Relaxed structures: RbNbO3

Biaxial strain was applied to RbNbO3 in the (001) plane. Positive strain is tensile. Indices refer to the conventional cell of the ordered crystal (Amm2). On the cubic axes of the simpler crystal in which Rb and Nb aren't told apart, (001) is of the type {110}. The atoms and the rest of the lattice relaxed, so that the only stress is the imposed one.

RbNbO3 (Amm2), -1.5% biaxial strain in the (001) plane, relaxed in PBEsol (VASP):
{"group": "Amm2", "cell": {"a": 3.925, "b": 5.706, "c": 5.875}, "sites": [["Nb", "2a", 0, 0, 0.9937], ["O", "2b", 0.5, 0, 0.0363], ["O", "4d", 0, 0.2443, 0.7822], ["Rb", "2b", 0.5, 0, 0.5135]]}

RbNbO3 (Amm2), -1.5% biaxial strain in the (001) plane, relaxed in PBE (GPAW):
{"group": "Amm2", "cell": {"a": 3.891, "b": 5.946, "c": 6.164}, "sites": [["Nb", "2a", 0, 0, 0.9804], ["O", "2b", 0.5, 0, 0.0446], ["O", "4d", 0, 0.2335, 0.7885], ["Rb", "2b", 0.5, 0, 0.5059]]}

RbNbO3 (Amm2), -3% biaxial strain in the (001) plane, relaxed in PBEsol (VASP):
{"group": "Amm2", "cell": {"a": 3.865, "b": 5.62, "c": 5.946}, "sites": [["Nb", "2a", 0, 0, 0.9918], ["O", "2b", 0.5, 0, 0.0405], ["O", "4d", 0, 0.2452, 0.7813], ["Rb", "2b", 0.5, 0, 0.513]]}

RbNbO3 (Amm2), -3% biaxial strain in the (001) plane, relaxed in PBE (GPAW):
{"group": "Amm2", "cell": {"a": 3.831, "b": 5.856, "c": 6.231}, "sites": [["Nb", "2a", 0, 0, 0.9788], ["O", "2b", 0.5, 0, 0.0485], ["O", "4d", 0, 0.2352, 0.7875], ["Rb", "2b", 0.5, 0, 0.5058]]}

RbNbO3 (Amm2), -4.5% biaxial strain in the (001) plane, relaxed in PBEsol (VASP):
{"group": "Amm2", "cell": {"a": 3.805, "b": 5.533, "c": 6.03}, "sites": [["Nb", "2a", 0, 0, 0.9891], ["O", "2b", 0.5, 0, 0.0459], ["O", "4d", 0, 0.2459, 0.7803], ["Rb", "2b", 0.5, 0, 0.5124]]}

RbNbO3 (Amm2), -4.5% biaxial strain in the (001) plane, relaxed in PBE (GPAW):
{"group": "Amm2", "cell": {"a": 3.772, "b": 5.765, "c": 6.317}, "sites": [["Nb", "2a", 0, 0, 0.9765], ["O", "2b", 0.5, 0, 0.0525], ["O", "4d", 0, 0.2368, 0.7866], ["Rb", "2b", 0.5, 0, 0.5059]]}

RbNbO3 (Amm2), -4.5% biaxial strain in the (001) plane, other dimensions held, relaxed in PBEsol (VASP):
{"group": "Amm2", "cell": {"a": 3.805, "b": 5.533, "c": 5.82}, "sites": [["Nb", "2a", 0, 0, 0.9955], ["O", "2b", 0.5, 0, 0.043], ["O", "4d", 0, 0.2479, 0.7773], ["Rb", "2b", 0.5, 0, 0.5149]]}

RbNbO3 (Amm2), -4.5% biaxial strain in the (001) plane, other dimensions held, relaxed in PBE (GPAW):
{"group": "Amm2", "cell": {"a": 3.772, "b": 5.765, "c": 6.113}, "sites": [["Nb", "2a", 0, 0, 0.9809], ["O", "2b", 0.5, 0, 0.0523], ["O", "4d", 0, 0.2383, 0.7835], ["Rb", "2b", 0.5, 0, 0.5078]]}
